Relaxed structures: Fe5Co2Ni3

The amount of Zn in Fe5Co2Ni3 was varied, by putting it in place of one Fe atom (next to 8 Co and 4 Fe) in cells of 20 and 10 atoms. In each cell the atoms and the lattice relaxed.

Fe5Co2Ni3 (P4/mmm), spin-polarized, relaxed in PBEsol (VASP):
{"group": "P4/mmm", "cell": {"a": 2.478, "c": 17.536}, "sites": [["Co", "2h", 0.5, 0.5, 0.0987], ["Fe", "1a", 0, 0, 0], ["Fe", "2g", 0, 0, 0.1993], ["Fe", "2g", 0, 0, 0.3999], ["Ni", "1d", 0.5, 0.5, 0.5], ["Ni", "2h", 0.5, 0.5, 0.2995]]}

Fe5Co2Ni3 (P4/mmm), spin-polarized, relaxed in AM05 (SIESTA):
{"group": "P4/mmm", "cell": {"a": 2.473, "c": 17.505}, "sites": [["Co", "2h", 0.5, 0.5, 0.0988], ["Fe", "1a", 0, 0, 0], ["Fe", "2g", 0, 0, 0.1994], ["Fe", "2g", 0, 0, 0.3999], ["Ni", "1d", 0.5, 0.5, 0.5], ["Ni", "2h", 0.5, 0.5, 0.2995]]}

Zn substituting for Fe (next to 8 Co and 4 Fe) in Fe5Co2Ni3 (P4/mmm), 10% Zn, spin-polarized, relaxed in PBEsol (VASP):
{"group": "I4/mmm", "cell": {"a": 3.524, "c": 34.891}, "sites": [["Co", "8g", 0, 0.5, 0.0502], ["Fe", "2b", 0, 0, 0.5], ["Fe", "4e", 0, 0, 0.0996], ["Fe", "4e", 0, 0, 0.1999], ["Fe", "4e", 0, 0, 0.3001], ["Fe", "4e", 0, 0, 0.4003], ["Ni", "4d", 0, 0.5, 0.25], ["Ni", "8g", 0, 0.5, 0.1496], ["Zn", "2a", 0, 0, 0]]}

Zn substituting for Fe (next to 8 Co and 4 Fe) in Fe5Co2Ni3 (P4/mmm), 20% Zn, spin-polarized, relaxed in PBEsol (VASP):
10
Lattice="2.4994 0 0 0 2.4994 0 0 0 17.4472" pbc="T T T"
Zn 0 0 0
Co 1.25 1.25 1.816
Fe 0 0 3.499
Ni 1.25 1.25 5.236
Fe 0 0 6.983
Ni 1.25 1.25 8.724
Fe 0 0 10.464
Ni 1.25 1.25 12.212
Fe 0 0 13.948
Co 1.25 1.25 15.631

Zn substituting for Fe (next to 8 Co and 4 Fe) in Fe5Co2Ni3 (P4/mmm), 20% Zn, spin-polarized, relaxed in AM05 (SIESTA):
10
Lattice="2.4964 0 0 0 2.4964 0 0 0 17.391" pbc="T T T"
Zn 0 0 0
Co 1.248 1.248 1.812
Fe 0 0 3.485
Ni 1.248 1.248 5.218
Fe 0 0 6.96
Ni 1.248 1.248 8.696
Fe 0 0 10.431
Ni 1.248 1.248 12.173
Fe 0 0 13.906
Co 1.248 1.248 15.579
